Relaxed structures: Hf5Zr2C7

Biaxial strain was applied to Hf5Zr2C7 in the (100) plane. Positive strain is tensile. Indices refer to the conventional cell of the ordered crystal (C2/m). On the cubic axes of the simpler crystal in which Zr and Hf aren't told apart, (100) is of the type {221}. The atoms and the rest of the lattice relaxed, so that the only stress is the imposed one.

Hf5Zr2C7 (C2/m), -1% biaxial strain in the (100) plane, relaxed in PBEsol (VASP):
{"group": "C2/m", "cell": {"a": 10.906, "b": 3.237, "c": 9.711, "beta": 95.71}, "sites": [["C", "2b", 0, 0.5, 0], ["C", "4i", 0.0696, 0, 0.2845], ["C", "4i", 0.1411, 0.5, 0.572], ["C", "4i", 0.2143, 0, 0.8587], ["Hf", "2c", 0, 0, 0.5], ["Hf", "4i", 0.0718, 0.5, 0.7867], ["Hf", "4i", 0.1426, 0, 0.0713], ["Zr", "4i", 0.2141, 0.5, 0.3566]]}

Hf5Zr2C7 (C2/m), -2% biaxial strain in the (100) plane, relaxed in PBEsol (VASP):
{"group": "C2/m", "cell": {"a": 10.966, "b": 3.204, "c": 9.613, "beta": 95.67}, "sites": [["C", "2b", 0, 0.5, 0], ["C", "4i", 0.0696, 0, 0.2845], ["C", "4i", 0.1411, 0.5, 0.572], ["C", "4i", 0.2143, 0, 0.8586], ["Hf", "2c", 0, 0, 0.5], ["Hf", "4i", 0.0718, 0.5, 0.7866], ["Hf", "4i", 0.1426, 0, 0.0713], ["Zr", "4i", 0.214, 0.5, 0.3566]]}

Hf5Zr2C7 (C2/m), -3% biaxial strain in the (100) plane, relaxed in PBEsol (VASP):
{"group": "C2/m", "cell": {"a": 11.03, "b": 3.171, "c": 9.514, "beta": 95.63}, "sites": [["C", "2b", 0, 0.5, 0], ["C", "4i", 0.0696, 0, 0.2845], ["C", "4i", 0.1411, 0.5, 0.572], ["C", "4i", 0.2143, 0, 0.8586], ["Hf", "2c", 0, 0, 0.5], ["Hf", "4i", 0.0718, 0.5, 0.7866], ["Hf", "4i", 0.1425, 0, 0.0713], ["Zr", "4i", 0.214, 0.5, 0.3566]]}

Hf5Zr2C7 (C2/m), -3% biaxial strain in the (100) plane, other dimensions held, relaxed in PBEsol (VASP):
{"group": "C2/m", "cell": {"a": 10.842, "b": 3.171, "c": 9.514, "beta": 95.59}, "sites": [["C", "2b", 0, 0.5, 0], ["C", "4i", 0.0696, 0, 0.2846], ["C", "4i", 0.1412, 0.5, 0.572], ["C", "4i", 0.2143, 0, 0.8586], ["Hf", "2c", 0, 0, 0.5], ["Hf", "4i", 0.0718, 0.5, 0.7867], ["Hf", "4i", 0.1426, 0, 0.0714], ["Zr", "4i", 0.214, 0.5, 0.3566]]}
